Relaxed structures: TiCrC2

One point defect at a time was put into TiCrC2: C vacancy; Cr vacancy. The perfect cell has 32 atoms. Its lattice was held, and the atoms relaxed.

TiCrC2 (P63/mmc), relaxed in r2SCAN:
{"group": "P6_3/mmc", "cell": {"a": 2.932, "c": 9.726}, "sites": [["C", "4f", "1/3", "2/3", 0.6329], ["Cr", "2c", "1/3", "2/3", 0.25], ["Ti", "2a", 0, 0, 0]]}

TiCrC2 (P63/mmc), relaxed in PBEsol:
{"group": "P6_3/mmc", "cell": {"a": 2.914, "c": 9.652}, "sites": [["C", "4f", "1/3", "2/3", 0.6334], ["Cr", "2c", "1/3", "2/3", 0.25], ["Ti", "2a", 0, 0, 0]]}

A neutral C vacancy in TiCrC2 (P63/mmc), 32-atom cell, relaxed in r2SCAN:
{"group": "P3m1", "cell": {"a": 5.864, "c": 9.726}, "sites": [["C", "1a", 0, 0, 0.8573], ["C", "1c", "2/3", "1/3", 0.1329], ["C", "1c", "2/3", "1/3", 0.3702], ["C", "3d", 0.0006, 0.5003, 0.6329], ["C", "3d", 0.0023, 0.5012, 0.8678], ["C", "3d", 0.1665, 0.333, 0.1333], ["C", "3d", 0.167, 0.334, 0.3677], ["Cr", "1a", 0, 0, 0.252], ["Cr", "1c", "2/3", "1/3", 0.7482], ["Cr", "3d", 0.1684, 0.3368, 0.7519], ["Cr", "3d", 0.5002, 0.0005, 0.2516], ["Ti", "1b", "1/3", "2/3", 0.505], ["Ti", "1b", "1/3", "2/3", 0.9997], ["Ti", "3d", 0.3327, 0.1664, 0.9983], ["Ti", "3d", 0.3402, 0.1701, 0.4969]]}

A neutral C vacancy in TiCrC2 (P63/mmc), 32-atom cell, relaxed in PBEsol:
{"group": "P3m1", "cell": {"a": 5.829, "c": 9.652}, "sites": [["C", "1a", 0, 0, 0.8578], ["C", "1c", "2/3", "1/3", 0.1333], ["C", "1c", "2/3", "1/3", 0.3692], ["C", "3d", 0.0007, 0.5003, 0.6336], ["C", "3d", 0.0023, 0.5012, 0.8671], ["C", "3d", 0.1665, 0.333, 0.1337], ["C", "3d", 0.1672, 0.3343, 0.3673], ["Cr", "1a", 0, 0, 0.2521], ["Cr", "1c", "2/3", "1/3", 0.7484], ["Cr", "3d", 0.1681, 0.3363, 0.7517], ["Cr", "3d", 0.5003, 0.0005, 0.2517], ["Ti", "1b", "1/3", "2/3", 0.505], ["Ti", "1b", "1/3", "2/3", 0.9993], ["Ti", "3d", 0.3326, 0.1663, 0.9982], ["Ti", "3d", 0.3398, 0.1699, 0.4971]]}

A neutral Cr vacancy in TiCrC2 (P63/mmc), 32-atom cell, relaxed in r2SCAN:
{"group": "P-6m2", "cell": {"a": 5.864, "c": 9.726}, "sites": [["C", "2h", "1/3", "2/3", 0.1277], ["C", "2i", "2/3", "1/3", 0.3806], ["C", "6n", 0.1646, 0.3292, 0.3778], ["C", "6n", 0.344, 0.172, 0.0805], ["Cr", "1d", "1/3", "2/3", 0.5], ["Cr", "3j", 0.1826, 0.3653, 0], ["Cr", "3k", 0.3309, 0.1655, 0.5], ["Ti", "2g", 0, 0, 0.2383], ["Ti", "6n", 0.5011, 0.0022, 0.2444]]}

A neutral Cr vacancy in TiCrC2 (P63/mmc), 32-atom cell, relaxed in PBEsol:
{"group": "P-6m2", "cell": {"a": 5.829, "c": 9.652}, "sites": [["C", "2h", "1/3", "2/3", 0.127], ["C", "2i", "2/3", "1/3", 0.3818], ["C", "6n", 0.1646, 0.3291, 0.3786], ["C", "6n", 0.3485, 0.1742, 0.0811], ["Cr", "1d", "1/3", "2/3", 0.5], ["Cr", "3j", 0.1815, 0.363, 0], ["Cr", "3k", 0.3309, 0.1655, 0.5], ["Ti", "2g", 0, 0, 0.2368], ["Ti", "6n", 0.5014, 0.0028, 0.2445]]}
